Relaxed structures: Fe3O4

In Fe3O4, one Fe atom in 12 (4-fold site) was replaced by Mg, Si or Au. All runs used one cell of 28 atoms, in which the atoms and the lattice relaxed.

Si substituting for Fe (4-fold site) in Fe3O4 (I41/amd), 1 in 12, spin-polarized, relaxed in r2SCAN (VASP):
{"group": "P-4m2", "cell": {"a": 5.922, "c": 8.415}, "sites": [["Fe", "1c", 0.5, 0.5, 0.5], ["Fe", "2g", 0, 0.5, 0.7529], ["Fe", "4j", 0, 0.2474, 0.3767], ["Fe", "4k", 0.2429, 0.5, 0.1226], ["O", "4j", 0, 0.2288, 0.114], ["O", "4j", 0, 0.2389, 0.6198], ["O", "4k", 0.2359, 0.5, 0.3622], ["O", "4k", 0.2621, 0.5, 0.8834], ["Si", "1a", 0, 0, 0]]}

Si substituting for Fe (4-fold site) in Fe3O4 (I41/amd), 1 in 12, spin-polarized, relaxed in PBEsol (VASP):
{"group": "P-4m2", "cell": {"a": 5.747, "c": 8.584}, "sites": [["Fe", "1c", 0.5, 0.5, 0.5], ["Fe", "2g", 0, 0.5, 0.7489], ["Fe", "4j", 0, 0.2461, 0.3728], ["Fe", "4k", 0.2443, 0.5, 0.122], ["O", "4j", 0, 0.2273, 0.6229], ["O", "4j", 0, 0.2334, 0.1132], ["O", "4k", 0.2254, 0.5, 0.3675], ["O", "4k", 0.2591, 0.5, 0.8816], ["Si", "1a", 0, 0, 0]]}
